Relaxed structures: Pd6Sb2P

Films of Pd6Sb2P with (10-10) faces were cut to different thicknesses. Each has the bulk's composition, and bare surfaces. Indices refer to the conventional cell of the ordered crystal (P-62m). The in-plane lattice was held at the bulk's, and all atoms relaxed.

Pd6Sb2P (P-62m), relaxed in PBEsol:
{"group": "P-62m", "cell": {"a": 6.917, "c": 3.503}, "sites": [["P", "1b", 0, 0, 0.5], ["Pd", "3f", 0, 0.7556, 0], ["Pd", "3g", 0, 0.3783, 0.5], ["Sb", "2c", "1/3", "2/3", 0]]}

The (10-10) surface of Pd6Sb2P (P-62m), 6.0 Å film, relaxed in r2SCAN:
9
Lattice="6.9224 0 0 0 3.5894 0 0 0 17.5327" pbc="T T F"
Sb 6.878 0 6.677
Pd 4.806 1.795 6.747
Pd 2.614 0 7.375
Pd 5.234 0 8.766
Pd 0.775 1.795 8.766
P 3.469 1.795 8.766
Pd 2.614 0 10.158
Pd 4.806 1.795 10.785
Sb 6.878 0 10.856

The (10-10) surface of Pd6Sb2P (P-62m), 6.0 Å film, relaxed in PBEsol:
9
Lattice="6.9175 0 0 0 3.5031 0 0 0 17.5327" pbc="T T F"
Sb 6.88 0 6.677
Pd 4.786 1.752 6.733
Pd 2.609 0 7.376
Pd 5.246 0 8.766
Pd 0.776 1.752 8.766
P 3.476 1.752 8.766
Pd 2.609 0 10.157
Pd 4.786 1.752 10.8
Sb 6.88 0 10.856

The (10-10) surface of Pd6Sb2P (P-62m), 12.0 Å film, relaxed in r2SCAN:
18
Lattice="6.9224 0 0 0 3.5894 0 0 0 23.5236" pbc="T T F"
Sb 6.859 0 6.636
Pd 4.88 1.795 6.791
Pd 2.604 0 7.404
Pd 0.774 1.795 8.679
P 3.43 1.795 8.687
Pd 5.143 0 8.885
Pd 2.63 0 10.267
Sb 0.037 0 10.742
Pd 4.795 1.795 11.128
Pd 1.334 1.795 12.396
Sb 3.498 0 12.782
Pd 6.092 0 13.256
Pd 1.681 0 14.639
Pd 4.235 1.795 14.845
P 6.891 1.795 14.836
Pd 6.065 0 16.12
Pd 1.419 1.795 16.732
Sb 3.397 0 16.888

The (10-10) surface of Pd6Sb2P (P-62m), 12.0 Å film, relaxed in PBEsol:
18
Lattice="6.9175 0 0 0 3.5031 0 0 0 23.5236" pbc="T T F"
Sb 6.86 0 6.649
Pd 4.842 1.752 6.787
Pd 2.592 0 7.396
Pd 0.776 1.752 8.705
P 3.435 1.752 8.701
Pd 5.158 0 8.888
Pd 2.632 0 10.26
Sb 0.041 0 10.751
Pd 4.794 1.752 11.113
Pd 1.335 1.752 12.41
Sb 3.5 0 12.772
Pd 6.091 0 13.263
Pd 1.699 0 14.636
Pd 4.235 1.752 14.818
P 6.894 1.752 14.822
Pd 6.051 0 16.127
Pd 1.383 1.752 16.737
Sb 3.401 0 16.875

The (10-10) surface of Pd6Sb2P (P-62m), 18.0 Å film, relaxed in r2SCAN:
27
Lattice="6.9224 0 0 0 3.5894 0 0 0 29.5144" pbc="T T F"
Sb 6.841 0 6.634
Pd 4.867 1.795 6.792
Pd 2.59 0 7.416
Pd 0.748 1.795 8.675
P 3.428 1.795 8.679
Pd 5.13 0 8.9
Pd 2.641 0 10.272
Sb 0.049 0 10.74
Pd 4.823 1.795 11.161
Pd 1.322 1.795 12.474
Sb 3.466 0 12.782
Pd 6.093 0 13.272
Pd 1.673 0 14.757
Pd 4.353 1.795 14.757
P 6.893 1.795 14.757
Pd 6.093 0 16.242
Sb 3.466 0 16.733
Pd 1.322 1.795 17.04
Pd 4.823 1.795 18.354
Sb 0.049 0 18.775
Pd 2.641 0 19.242
Pd 5.13 0 20.614
Pd 0.748 1.795 20.839
P 3.428 1.795 20.835
Pd 2.59 0 22.099
Pd 4.867 1.795 22.723
Sb 6.841 0 22.88

The (10-10) surface of Pd6Sb2P (P-62m), 18.0 Å film, relaxed in PBEsol:
27
Lattice="6.9175 0 0 0 3.5031 0 0 0 29.5144" pbc="T T F"
Sb 6.847 0 6.652
Pd 4.835 1.752 6.797
Pd 2.582 0 7.41
Pd 0.759 1.752 8.707
P 3.434 1.752 8.7
Pd 5.147 0 8.909
Pd 2.64 0 10.267
Sb 0.053 0 10.753
Pd 4.811 1.752 11.147
Pd 1.315 1.752 12.492
Sb 3.461 0 12.78
Pd 6.08 0 13.273
Pd 1.679 0 14.757
Pd 4.348 1.752 14.757
P 6.89 1.752 14.757
Pd 6.08 0 16.242
Sb 3.461 0 16.735
Pd 1.315 1.752 17.022
Pd 4.811 1.752 18.367
Sb 0.053 0 18.761
Pd 2.64 0 19.247
Pd 5.147 0 20.606
Pd 0.759 1.752 20.808
P 3.434 1.752 20.815
Pd 2.582 0 22.104
Pd 4.835 1.752 22.718
Sb 6.847 0 22.863
